Crystal record: MgHgTh2N4 (Pmm2)

This crystal was built from MgThN2 (Pmmn) by replacing 50% of the Mg by Zn in an ordered pattern, then replacing Zn by Hg.

How was it computed?
We optimised the atoms and lattice with plane-wave r2SCAN in our DFT code, keeping the symmetry. We then ran the hybrid revM11 (VASP) on the result. For comparison we relaxed it with PBEsol (our DFT code) and the machine-learned potential MACE-MPA-0.

Computing times, on virtual CPUs of a shared AMD EPYC server
Method | k-points | One run
r2SCAN (our DFT code) | 11×9×5 | 2.2 min on 1 CPU
r2SCAN (VASP) | 11×9×5 | not given
PBEsol (our DFT code) | 11×9×5 | 84 s on 1 CPU
SCAN (VASP) | 11×9×5 | not given
mTASK (VASP) | 11×9×5 | not given
revM11 (VASP) | 6×5×3 | not given
HSE06 (our DFT code) | 10×9×5 | 97 s on 8 CPUs
MACE-MPA-0 | n/a | under 1 s on 1 CPU
One run is the wall time to compute the 8-atom cell from scratch, at fixed geometry with those k-points, plus any analysis of its bands, orbitals and charges, which differs between methods.

A machine-learned potential finds that this structure, once disturbed, distorts and gains at least 5 meV per atom. Spin-orbit coupling is left out of the properties listed below, though the crystal holds Hg and Th. revM11 is a long-range-corrected hybrid meta-GGA of the Minnesota family, which was fitted to molecules and leaves out a solid's screening. revM11 typically makes a semiconductor's gap 4.3 eV too wide.

Where are the atoms?
The crystal is orthorhombic (Pmm2). Its primitive cell in extended XYZ format, in Å:
8
Lattice="3.7693 0 0 0 4.3903 0 0 0 7.8912" pbc="T T T"
N 0 2.195 0.756
N 1.885 0 6.808
N 0 2.195 4.28
N 1.885 0 3.614
Hg 0 0 0.701
Mg 1.885 2.195 7.416
Th 0 0 5.151
Th 1.885 2.195 2.838

Mg has 4 N at 2.25 to 2.28 Å; Hg has 4 N at 2.20 to 2.60 Å.

What is known of its stability?
At 0 K, r2SCAN finds no imaginary vibration at the zone centre, though MACE-MPA-0 finds it unstable, with imaginary vibration at the zone centre (down to 40i cm⁻¹).

What does the calculation predict?
Band gap (eV): r2SCAN gives 0.00, PBEsol gives 0.00, revM11 gives 4.99
Formation energy (eV/atom): r2SCAN gives −1.040, PBEsol gives −0.958, MACE-MPA-0 gives −0.932
Volume per atom (Å³): r2SCAN gives 16.32, PBEsol gives 15.86, MACE-MPA-0 gives 16.66
Bulk modulus (GPa): PBEsol gives 102
Shear modulus (GPa): PBEsol gives 49
Debye temperature from elasticity (K): PBEsol gives 297

It has no band gap in r2SCAN.